Computed properties of Ac3H3ICl2Br3 (Cm)

Ac3H3ICl2Br3 was modelled from AcHClBr (R3m) by replacing 33.3% of the Cl by I in an ordered pattern.

How was it computed?
Structure relaxed by r2SCAN+D3(BJ) in our DFT code. Relaxed separately: the hybrid HSE06+D3(BJ) (our DFT code).

Computing times, on virtual CPUs of a shared Intel Xeon server
Method | k-points | One run
r2SCAN+D3(BJ) (our DFT code) | 4×4×4 | 3.7 min on 2 CPUs
TASK (VASP) | 4×4×4 | not given
r2SCAN+rVV10 (our DFT code) | 4×4×4 | 2.2 min on 2 CPUs
DD-r2SCANH (VASP) | 2×2×2 | not given
HSE06+D3(BJ) (our DFT code) | 2×2×2 | 2.8 min on 2 CPUs
One run is the wall time to compute the 12-atom cell from scratch, at fixed geometry with those k-points, plus any analysis of its bands, orbitals and charges, which differs between methods. One run of DD-r2SCANH (VASP) leaves out the run for its permittivity. Semilocal runs correct the energies, forces and stresses of HSE06+D3(BJ) (our DFT code) for a coarse k-mesh, and a single run's time leaves them out.

Spin-orbit coupling is left out of the properties listed below, though the crystal holds Ac and I. The formation energy's elemental references include the Br2 molecule and the I2 molecule. HSE06+D3(BJ) (our DFT code): In tests on layered crystals, this functional made a layer's own lattice about 1% too small, and put the layers about 3% too close. The HSE06+D3(BJ) k-mesh is coarse, which can put its gap about 0.05 eV off.

Where are the atoms?
data_Ac3H3ICl2Br3
_symmetry_space_group_name_H-M 'Cm'
_symmetry_Int_Tables_number 8
_cell_length_a 7.41
_cell_length_b 12.831
_cell_length_c 7.636
_cell_angle_alpha 90
_cell_angle_beta 108.47
_cell_angle_gamma 90
loop_
_atom_site_label
_atom_site_fract_x
_atom_site_fract_y
_atom_site_fract_z
H1 0.3392 0 0.0097
H2 0.3342 0.3346 0.0064
I1 0.5673 0 0.695
Cl1 0.089 0.1664 0.762
Br1 0.7605 0 0.2772
Br2 0.2581 0.1685 0.285
Ac1 0.0067 0 0.0074
Ac2 0.0002 0.3313 0.007

What does the calculation predict?
Band gap (eV): r2SCAN+D3(BJ) gives 4.68, HSE06+D3(BJ) gives 5.09
Formation energy (eV/atom): r2SCAN+D3(BJ) gives −2.018
Volume per atom (Å³): r2SCAN+D3(BJ) gives 28.69, HSE06+D3(BJ) gives 26.99

In r2SCAN+D3(BJ) the gap is direct in this ordered cell; the conduction edge is mainly Ac d. The hybrid DD-r2SCANH in the program VASP disagrees on the band gap, giving 6.44 eV.

What is known of its stability?
At 0 K, r2SCAN+D3(BJ) finds no imaginary vibration at the zone centre. Its r2SCAN+D3(BJ) energy of mixing from AcHClBr and AcHIBr in the R3m structure is +5 meV/atom.